Relaxed structures: MoPt3Ni3

One point defect at a time was put into MoPt3Ni3: Ni vacancy; Mo vacancy. The perfect cell has 28 atoms. Its lattice was held, and the atoms relaxed.

A neutral Ni vacancy in MoPt3Ni3 (P63/m), 28-atom cell, relaxed in r2SCAN:
27
Lattice="7.0561 0 0 -3.5281 6.1108 0 0 0 8.6333" pbc="T T T"
Pt 5.428 0.319 1.08
Pt 1.081 1.237 1.093
Mo 3.526 2.052 1.07
Ni -0.96 2.972 1.057
Ni 1.442 3.777 1.086
Pt 4.07 4.508 1.144
Ni -0.468 5.446 1.077
Ni 3.992 0.748 3.237
Pt -0.605 1.625 3.237
Ni 2.111 2.356 3.237
Mo -0.026 4.08 3.237
Pt 2.414 4.876 3.237
Pt -1.891 5.8 3.237
Pt 4.07 4.508 5.331
Pt 5.428 0.319 5.395
Pt 1.081 1.237 5.382
Mo 3.526 2.052 5.405
Ni -0.96 2.972 5.418
Ni 1.442 3.777 5.389
Ni -0.468 5.446 5.398
Ni 3.983 0.651 7.554
Pt -0.524 1.54 7.554
Ni 2.113 2.303 7.554
Ni 4.52 3.141 7.554
Mo 0.013 4.066 7.554
Pt 2.469 4.843 7.554
Pt -1.916 5.766 7.554

A neutral Ni vacancy in MoPt3Ni3 (P63/m), 28-atom cell, relaxed in PBEsol:
27
Lattice="7.0235 0 0 -3.5118 6.0826 0 0 0 8.5939" pbc="T T T"
Pt 5.412 0.315 1.075
Pt 1.072 1.228 1.087
Mo 3.514 2.043 1.072
Ni -0.963 2.957 1.056
Ni 1.439 3.756 1.081
Pt 4.049 4.497 1.133
Ni -0.464 5.43 1.074
Ni 3.97 0.725 3.223
Pt -0.601 1.608 3.223
Ni 2.09 2.345 3.223
Mo -0.027 4.063 3.223
Pt 2.413 4.853 3.223
Pt -1.898 5.773 3.223
Pt 4.049 4.497 5.313
Pt 5.412 0.315 5.371
Pt 1.072 1.228 5.358
Mo 3.514 2.043 5.374
Ni -0.963 2.957 5.39
Ni 1.439 3.756 5.365
Ni -0.464 5.43 5.372
Ni 3.966 0.642 7.52
Pt -0.519 1.529 7.52
Ni 2.1 2.298 7.52
Ni 4.503 3.128 7.52
Mo 0.014 4.048 7.52
Pt 2.462 4.828 7.52
Pt -1.911 5.743 7.52

A neutral Mo vacancy in MoPt3Ni3 (P63/m), 28-atom cell, relaxed in r2SCAN:
{"group": "P-6", "cell": {"a": 7.056, "c": 8.633}, "sites": [["Mo", "1b", 0, 0, 0.5], ["Mo", "2h", "1/3", "2/3", 0.2471], ["Ni", "3j", 0.1544, 0.7187, 0], ["Ni", "3k", 0.1525, 0.7127, 0.5], ["Ni", "6l", 0.0471, 0.23, 0.2536], ["Pt", "3j", 0.4046, 0.1237, 0], ["Pt", "3k", 0.4132, 0.1276, 0.5], ["Pt", "6l", 0.4593, 0.3801, 0.2475]]}

A neutral Mo vacancy in MoPt3Ni3 (P63/m), 28-atom cell, relaxed in PBEsol:
{"group": "P-6", "cell": {"a": 7.024, "c": 8.594}, "sites": [["Mo", "1b", 0, 0, 0.5], ["Mo", "2h", "1/3", "2/3", 0.2473], ["Ni", "3j", 0.154, 0.7193, 0], ["Ni", "3k", 0.152, 0.7134, 0.5], ["Ni", "6l", 0.0479, 0.2311, 0.253], ["Pt", "3j", 0.4058, 0.1259, 0], ["Pt", "3k", 0.4137, 0.1287, 0.5], ["Pt", "6l", 0.4608, 0.3807, 0.2478]]}
